Computed properties of BaHfAu2Ga2 (P-6m2)

The starting structure is a calculated one, made by putting other elements into a structure from the Materials Project or the Crystallography Open Database and relaxing it with the learned potential PET-OMat.

Our DFT code relaxed the cell in r2SCAN, with our DFT code's soft PAW datasets, plane waves to 500 eV, Gaussian smearing of 0.1 eV. A copy was also relaxed with PBEsol (our DFT code).

Computing times, on virtual CPUs of a shared AMD EPYC server
Method | k-points | One run
r2SCAN (our DFT code) | 9×9×5 | 80 s on 1 CPU
PBEsol (our DFT code) | 9×9×5 | 39 s on 1 CPU
SCAN+rVV10 (VASP) | 9×9×5 | not given
rSCAN (GPAW) | 9×9×5 | not given
HSE06 (our DFT code) | 7×7×4 | 78 s on 4 CPUs
HSE03 (our DFT code) | 7×7×4 | 74 s on 4 CPUs
One run is the wall time to compute the 6-atom cell from scratch, at fixed geometry with those k-points, plus any analysis of its bands, orbitals and charges, which differs between methods.

The plasma energy is the unscreened one, from the bands' slopes on the Fermi surface, which was sampled on a fine grid of its own, and not on the k-mesh. It is not the plasmon's energy, which is shifted by transitions between bands. Among metals that have been measured, Drude fits to optical data mostly come within 10% of such values for simple and noble metals. They are up to about 40% lower for transition metals and their compounds, and lower still for strongly correlated ones. The mean over directions is a root mean square, and can be far from the value in any one direction: here the values in the basal plane and along c differ by a factor of up to 1.9. Spin-orbit coupling can matter with Au and Hf: in tests on metals with 5d elements, it lowered the plasma energy by 5% typically and 17% at most. The resistivity is only the part that phonons cause in a perfect, ordered crystal, by the Boltzmann equation with harmonic phonons and no thermal expansion. In tests, half of 74 compounds measured 1.1 to 2 times r2SCAN's value, or 1.2 to 2.1 times PBEsol's, in part from their defects. A quarter measured more, carbides often several times as much, and a few about a third less than was computed. Spin-orbit coupling is left out, and can matter with Au or Hf: in tests with Ta, W, Re, Ir and Pt, leaving it out put the resistivity 4 to 36% low. The mean over directions is the inverse of the mean conductivity, and is near a polycrystal's value.

The crystal is hexagonal, P-6m2 (No. 187), with a = 4.476 Å, c = 7.894 Å. Its sites are Ga 2i (2/3, 1/3, 0.324); Ba 1a (0, 0, 0); Hf 1b (0, 0, 1/2); Au 2h (1/3, 2/3, 0.310).

At 0 K, r2SCAN finds no imaginary vibration in a supercell of 192 atoms.

Method | Formation energy (eV/atom) | Volume per atom (Å³) | Resistivity from phonons at 300 K (mean over directions), in μΩ cm | Drude plasma energy (mean over directions), in eV
r2SCAN | −0.672 | 22.82 | 57.3 | 3.25
PBEsol | −0.628 | 22.25 | 59.4 | 3.28

It has no band gap in r2SCAN. It has none in HSE06 or HSE03 either.